Crystal record: Tm3Fe4Si4 (Immm)

The starting structure is that of Ho3Cu4Si4 (Immm), with Ho replaced by Tm, and Cu replaced by Fe.

VASP relaxed the atoms and the lattice in PBE, with PBE PAW potentials (Si, Fe_pv, Tm_3), a 520 eV cutoff, Gaussian smearing of 0.1 eV and 7×4×2 k-points along the computed cell's own vectors. The spins are collinear and spin–orbit coupling is left out, so no moment has an orbital part. An atom's moment is the part within a sphere round it, so the atoms' moments needn't add up to the cell's. In a test, such moments on V to Ni lay typically 0.2 to 0.4 μB from measured ordered moments. In a test, a search of spin orders like the one below ended with antiparallel spins for three in four known antiferromagnets, and with parallel ones for seven in eight ferromagnets.

Computing times, on virtual CPUs of a shared Intel Xeon server
Method | k-points | Work | Runs | Total CPU time
PBE (VASP) | 7×4×2 | 1 cell of 22 atoms, relaxed | 10 | 10 h
A total includes any relaxation, mostly from another method's geometry, and further runs for band edges, spin states, other properties or references, whose cells and meshes can differ.

The 4f electrons of Tm are frozen in the core, as in Tm³⁺, so no computed moment includes theirs. By Hund's rules the free ion has 7 μB, from spin and orbit together, and a crystal's field can lower that. The PBE formation energy is against the pure elements, each relaxed by the same method, and has no fitted corrections. In a test on known compounds, such values lay typically 0.05 eV per atom from measured enthalpies, and over 0.18 in one case of ten. It doesn't show whether the crystal is stable against other compounds.

The crystal is orthorhombic (Immm). Its 22-atom cell in POSCAR format:
Tm3Fe4Si4
1.0
-4.0345 0 0
0 6.5887 0
0 0 -13.1317
Si Fe Tm
8 8 6
Direct
0 0.1884 0
0 0.8116 0
0 0 0.2794
0.5 0.5 0.2206
0.5 0.6884 0.5
0.5 0.3116 0.5
0.5 0.5 0.7794
0 0 0.7206
0.5 0.8144 0.323
0 0.3144 0.177
0.5 0.1856 0.323
0 0.6856 0.177
0 0.3144 0.823
0.5 0.8144 0.677
0 0.6856 0.823
0.5 0.1856 0.677
0 0.5 0.3724
0.5 0 0.1276
0.5 0.5 0
0.5 0 0.8724
0 0.5 0.6276
0 0 0.5

Spin moments in μB, without the 4f electrons of Tm, in the same order of atoms:
PBE: 0.00 0.00 −0.05 −0.05 0.00 0.00 0.05 0.05 1.78 1.78 1.78 1.78 −1.78 −1.78 −1.78 −1.78 −0.11 −0.11 0.00 0.11 0.11 0.00

Property | Method and value
Net spin moment of the 22-atom cell, without the 4f electrons of Tm | PBE gives 0.00 μB
Formation energy | PBE gives −0.582 eV/atom
Volume | PBE gives 15.87 Å³ per atom

In PBE the state given has antiparallel spins that cancel, and no gap or one of under 0.1 eV. Its spins started with sizes of 3 μB on Fe. The cell was doubled to hold this order. The crystal was first relaxed from a start with parallel spins, and two other patterns of signs were then tried at that geometry. The lower lay 23 meV per atom of Fe below the first state, so it was relaxed in its turn and is the one given. The first had parallel spins, with a net moment of 12.12 μB for this cell. An order that wasn't tried may lie lower. The relaxation kept the symmetry of the atoms and their starting spins. Any distortions of under 0.02 Å were then averaged out.